WReSe2Te2 (P3m1)

This crystal was modelled from WMoSe2Te2 (P3m1; itself made from WTe2 by substitution) by replacing Mo by Re.

How was it computed?
We optimised the atoms and lattice with plane-wave rev-vdW-DF2 in VASP, keeping the symmetry.

Computing times, on virtual CPUs of a shared server
Method | k-points | One run
rev-vdW-DF2 (VASP) | 12×12×3 | 2.9 min on 1 CPU
r2SCAN+rVV10 (VASP) | 12×12×3 | 5.4 min on 2 CPUs
One run is the wall time to compute the 6-atom cell from scratch, at fixed geometry with those k-points, plus any analysis of its bands, orbitals and charges, which differs between methods.

A machine-learned potential finds that this structure, once disturbed, distorts and gains at least 38 meV per atom. The density of states is a broadened average over interpolated bands, and can be 20% or more from the value at the Fermi level itself.

Where are the atoms?
The crystal is trigonal, P3m1 (No. 156), with a = 3.414 Å, c = 13.464 Å. Its sites are Se 1c (2/3, 1/3, 0.1219), 1b (1/3, 2/3, 0.6260); Re 1c (2/3, 1/3, 0.7420); Te 1b (1/3, 2/3, 0.8834), 1c (2/3, 1/3, 0.3834); W 1b (1/3, 2/3, 0.2433).

What does the calculation predict?
Formation energy (eV/atom): rev-vdW-DF2 gives −0.089
Volume per atom (Å³): rev-vdW-DF2 gives 22.65
Density of states at E_F (states/eV per atom): rev-vdW-DF2 gives 0.61

It has no band gap in rev-vdW-DF2, and the states at the Fermi level are mainly Re d.